Relaxed structures: Sb2S3

In Sb2S3, every Sb atom was replaced by P, As or Bi. Each began in the structure of Sb2S3, and the atoms and the lattice relaxed within its symmetry.

As2S3 (Pnma), held on the lattice of Sb2S3, relaxed in r2SCAN+D3(BJ) (VASP):
{"group": "Pnma", "cell": {"a": 11.436, "b": 3.834, "c": 11.161}, "sites": [["As", "4c", 0.0511, 0.25, 0.8159], ["As", "4c", 0.1271, 0.75, 0.5372], ["S", "4c", 0.0526, 0.25, 0.3839], ["S", "4c", 0.1251, 0.75, 0.9225], ["S", "4c", 0.1963, 0.25, 0.6764]]}

As2S3 (Pnma), held on the lattice of Sb2S3, relaxed in rev-vdW-DF2 (VASP):
{"group": "Pnma", "cell": {"a": 11.333, "b": 3.868, "c": 11.045}, "sites": [["As", "4c", 0.047, 0.25, 0.8168], ["As", "4c", 0.131, 0.75, 0.5366], ["S", "4c", 0.0527, 0.25, 0.3799], ["S", "4c", 0.1233, 0.75, 0.9266], ["S", "4c", 0.2007, 0.25, 0.6778]]}
